Relaxed structures: Ti2TaW2Mo4

Films of Ti2TaW2Mo4 with (001) faces were cut to different thicknesses. Each has the bulk's composition, and bare surfaces. Indices refer to the conventional cell of the ordered crystal (C2/m). The in-plane lattice was held at the bulk's, and all atoms relaxed.

Ti2TaW2Mo4 (C2/m), relaxed in PBEsol:
{"group": "C2/m", "cell": {"a": 13.386, "b": 3.143, "c": 7.049, "beta": 108.37}, "sites": [["Mo", "4i", 0.0586, 0.5, 0.3337], ["Mo", "4i", 0.2197, 0, 0.3349], ["Ta", "2a", 0, 0, 0], ["Ti", "4i", 0.1085, 0, 0.6631], ["W", "4i", 0.1716, 0.5, 0.0041]]}

The (001) surface of Ti2TaW2Mo4 (C2/m), 6.7 Å film, relaxed in r2SCAN:
9
Lattice="6.9192 -0.0001 0 -0.7231 3.0796 0 0 0 17.5082" pbc="T T F"
Ti 0.008 0.002 6.521
Mo 4.249 0.998 6.547
Mo 1.892 2.069 6.569
W 2.152 0.505 8.745
W -0.309 1.552 8.763
Ta 4.019 2.568 8.754
Mo 6.147 3.068 10.94
Mo 4.513 1.06 10.962
Ti 1.835 2.056 10.987

The (001) surface of Ti2TaW2Mo4 (C2/m), 6.7 Å film, relaxed in PBEsol:
9
Lattice="6.8749 0.0002 0 -0.7183 3.0593 0 0 0 17.5082" pbc="T T F"
Ti 0.017 0.004 6.526
Mo 4.236 0.995 6.566
Mo 1.874 2.054 6.592
W 2.14 0.502 8.753
W -0.309 1.541 8.755
Ta 3.994 2.552 8.754
Mo 4.47 1.05 10.942
Mo 6.114 3.049 10.916
Ti 1.814 2.04 10.982

The (001) surface of Ti2TaW2Mo4 (C2/m), 13.4 Å film, relaxed in r2SCAN:
18
Lattice="6.9192 -0.0001 0 -0.7231 3.0796 0 0 0 24.1986" pbc="T T F"
Mo 4.27 1.003 6.529
Mo 1.904 2.072 6.55
Ti 6.177 3.075 6.516
W 2.146 0.504 8.702
W -0.3 1.554 8.744
Ta 4.014 2.567 8.747
Mo 4.429 1.04 10.98
Ti 1.861 2.062 11.01
Mo 6.169 3.073 10.99
Mo 2.156 0.506 13.218
Mo -0.307 1.553 13.209
Ti 4.001 2.564 13.188
W 4.439 1.042 15.497
Ta 1.848 2.059 15.451
W 6.162 3.071 15.454
Mo 3.958 2.554 17.649
Mo 2.315 0.544 17.669
Ti -0.314 1.551 17.683

The (001) surface of Ti2TaW2Mo4 (C2/m), 13.4 Å film, relaxed in PBEsol:
18
Lattice="6.8749 0.0002 0 -0.7183 3.0593 0 0 0 24.1986" pbc="T T F"
Ti 6.147 3.057 6.546
Mo 4.256 0.999 6.577
Mo 1.886 2.057 6.594
W 2.135 0.501 8.734
W -0.301 1.543 8.762
Ta 3.992 2.551 8.774
Mo 4.394 1.032 10.994
Ti 1.842 2.047 11.019
Mo 6.135 3.054 10.999
Mo 2.15 0.505 13.204
Mo -0.31 1.541 13.2
Ti 3.983 2.549 13.179
Ta 1.833 2.044 15.425
W 6.126 3.052 15.436
W 4.408 1.035 15.465
Mo 2.287 0.537 17.621
Mo 3.94 2.539 17.605
Ti -0.322 1.538 17.652

The (001) surface of Ti2TaW2Mo4 (C2/m), 20.1 Å film, relaxed in r2SCAN:
27
Lattice="6.9192 -0.0001 0 -0.7231 3.0796 0 0 0 30.889" pbc="T T F"
Mo 4.276 1.004 6.499
Mo 1.908 2.073 6.519
Ti 6.182 3.076 6.481
W 2.151 0.505 8.67
W -0.296 1.555 8.715
Ta 4.018 2.568 8.72
Mo 4.434 1.041 10.952
Ti 1.864 2.062 10.98
Mo 6.175 3.074 10.956
Mo 2.158 0.507 13.2
Mo -0.301 1.554 13.179
Ti 3.996 2.563 13.172
Ta 1.843 2.057 15.445
W 6.151 3.069 15.413
W 4.454 1.046 15.476
Mo 2.25 0.528 17.689
Ti -0.311 1.552 17.717
Mo 3.987 2.561 17.71
Mo 4.43 1.04 19.933
Ti 1.822 2.052 19.909
Mo 6.171 3.074 19.937
W 2.258 0.53 22.219
Ta -0.333 1.547 22.169
W 3.981 2.56 22.174
Mo 0.132 0.031 24.39
Ti 4.423 1.038 24.408
Mo 1.778 2.042 24.37

The (001) surface of Ti2TaW2Mo4 (C2/m), 20.1 Å film, relaxed in PBEsol:
27
Lattice="6.8749 0.0002 0 -0.7183 3.0593 0 0 0 30.889" pbc="T T F"
Ti 6.151 3.058 6.542
Mo 4.26 1 6.578
Mo 1.889 2.057 6.593
W 2.138 0.502 8.732
W -0.299 1.544 8.761
Ta 3.995 2.552 8.776
Mo 4.398 1.033 10.995
Ti 1.844 2.047 11.017
Mo 6.14 3.055 10.993
Mo 2.152 0.505 13.213
Mo -0.306 1.542 13.198
Ti 3.975 2.547 13.191
Ta 1.831 2.044 15.445
W 6.119 3.051 15.42
W 4.419 1.037 15.469
Mo 2.228 0.523 17.676
Ti -0.313 1.54 17.698
Mo 3.968 2.546 17.691
Mo 4.398 1.033 19.896
Ti 1.818 2.041 19.872
Mo 6.14 3.055 19.894
Ta -0.333 1.536 22.113
W 3.961 2.544 22.128
W 2.242 0.526 22.157
Mo 0.12 0.028 24.311
Ti 4.387 1.03 24.347
Mo 1.774 2.03 24.296
